Relaxed structures: NaLiTi2O4

Films of NaLiTi2O4 with (010) faces were cut to different thicknesses. Each has the bulk's composition, and bare surfaces. Indices refer to the conventional cell of the ordered crystal (C2/m). On the hexagonal axes of the simpler crystal in which Li and Na aren't told apart, (010) is of the type {11-20}. The in-plane lattice was held at the bulk's, and all atoms relaxed.

The (010) surface of NaLiTi2O4 (C2/m), 4.4 Å film, relaxed in PBEsol (VASP):
24
Lattice="5.0729 -0.0026 0 -1.6001 10.4819 0 0 0 15.9209" pbc="T T F"
Na 2.536 -0.001 6.216
O 4.353 1.539 6.527
O 2.44 3.562 6.503
O 1.032 6.917 6.503
O -0.88 8.941 6.527
Li -0.8 5.241 6.696
Ti 0.815 2.6 6.787
Ti 2.658 7.879 6.787
Li 0 0 7.96
O 1.758 1.303 7.96
Ti 3.353 2.571 7.96
O -0.152 3.944 7.96
Na 1.736 5.24 7.96
O 3.625 6.535 7.96
Ti 0.12 7.909 7.96
O 1.714 9.177 7.96
Ti 0.815 2.6 9.134
Ti 2.658 7.879 9.134
Li -0.8 5.241 9.225
O 4.353 1.539 9.393
O 2.44 3.562 9.418
O 1.032 6.917 9.418
O -0.88 8.941 9.393
Na 2.536 -0.001 9.704

The (010) surface of NaLiTi2O4 (C2/m), 5.8 Å film, relaxed in PBEsol (VASP):
32
Lattice="5.0729 -0.0026 0 -1.6001 10.4819 0 0 0 17.3813" pbc="T T F"
Na 2.536 -0.001 6.179
O 2.433 3.54 6.451
O 1.04 6.939 6.451
O 4.394 1.476 6.554
O -0.922 9.004 6.554
Ti 0.846 2.584 6.833
Li -0.8 5.241 6.754
Ti 2.627 7.896 6.833
Li 0 0 7.767
Na 1.736 5.24 7.825
Ti 3.392 2.577 7.907
O -0.103 3.873 7.888
O 3.575 6.606 7.888
Ti 0.081 7.902 7.907
O 1.747 1.365 7.951
O 1.726 9.114 7.951
O 2.526 3.873 9.43
O 0.947 6.606 9.43
O 4.375 1.365 9.493
Ti 0.881 2.661 9.474
Ti 2.592 7.818 9.474
O -0.903 9.114 9.493
Na 2.536 -0.001 9.556
Li -0.8 5.241 9.614
Ti 3.427 2.655 10.548
Ti 0.045 7.825 10.548
Li 0 0 10.628
O -0.122 3.763 10.828
O 3.594 6.717 10.828
O 1.84 1.698 10.93
O 1.632 8.781 10.93
Na 1.736 5.24 11.202

The (010) surface of NaLiTi2O4 (C2/m), 7.3 Å film, relaxed in PBEsol (VASP):
40
Lattice="5.0729 -0.0026 0 -1.6001 10.4819 0 0 0 18.8417" pbc="T T F"
Na 2.536 -0.001 6.185
O 2.393 3.562 6.488
O 1.08 6.917 6.488
O 4.355 1.515 6.555
O -0.883 8.964 6.555
Li -0.8 5.241 6.731
Ti 0.798 2.609 6.877
Ti 2.675 7.871 6.877
Li 0 0 7.813
O 1.696 1.337 7.917
Ti 3.345 2.587 7.93
O -0.13 3.925 7.923
Na 1.736 5.24 7.892
O 3.603 6.554 7.923
Ti 0.127 7.893 7.93
O 1.777 9.143 7.917
Na 2.536 -0.001 9.421
O 4.212 1.488 9.421
Ti 0.813 2.63 9.421
O 2.577 3.737 9.421
Li -0.8 5.241 9.421
O 0.896 6.743 9.421
Ti 2.659 7.85 9.421
O -0.739 8.991 9.421
O 1.696 1.337 10.925
Ti 3.345 2.587 10.912
O -0.13 3.925 10.918
Na 1.736 5.24 10.949
O 3.603 6.554 10.918
Ti 0.127 7.893 10.912
O 1.777 9.143 10.925
Li 0 0 11.029
Ti 0.798 2.609 11.964
Ti 2.675 7.871 11.964
Li -0.8 5.241 12.111
O 4.355 1.515 12.286
O -0.883 8.964 12.286
O 2.393 3.562 12.353
O 1.08 6.917 12.353
Na 2.536 -0.001 12.657
